Crystal record: YInBN3 (I4mm)

YInBN3 was built from ScInGaN3 (I4mm; itself made from ScN by substitution) by replacing Sc by Y, then replacing Ga by B.

The geometry is from PBE (VASP, 520 eV cutoff) under symmetry constraints. Single-point runs followed with mBJ (VASP). Values from the machine-learned potential PET-OMat-S follow a separate relaxation.

Computing times, on virtual CPUs of a shared server
Method | k-points | One run
PBE (VASP) | 8×8×8 | 66 s on 1 CPU
mBJ (VASP) | 8×8×8 | 7.2 min on 1 CPU
PET-OMat-S | n/a | under 1 s on 1 CPU
One run is the wall time to compute the 6-atom cell from scratch, at fixed geometry with those k-points, plus any analysis of its bands, orbitals and charges, which differs between methods.

The cell's proportions changed by 32% as it relaxed. A machine-learned potential finds that this structure, once disturbed, distorts and gains at least 671 meV per atom.

The crystal is tetragonal (I4mm). Its primitive cell in POSCAR format:
YInBN3
1.0
0 -3.7711 0
-3.7711 0 0
1.8856 -1.8856 -5.6807
N Y B In
3 1 1 1
Direct
0.7989 0.2011 0.4023
0.162 0.838 0.676
0.545 0.455 0.91
0.3304 0.6696 0.3392
0.6709 0.3291 0.6582
0.9929 0.0071 0.0142

Property | PBE | mBJ | PET-OMat-S
Band gap (eV) | 0.22 | 0.79 | n/a
Formation energy (eV/atom) | 0.071 | n/a | 0.015
Volume per atom (Å³) | 13.46 | n/a | 13.17
Harmonic-mean electron mass (m_e) | n/a | 0.410 | n/a

The PBE gap is so narrow that the bands may be crossed or inverted.

At 0 K, PET-OMat-S finds it unstable, with imaginary vibration at the zone centre (down to 345i cm⁻¹). In PBE it is unstable against its elements.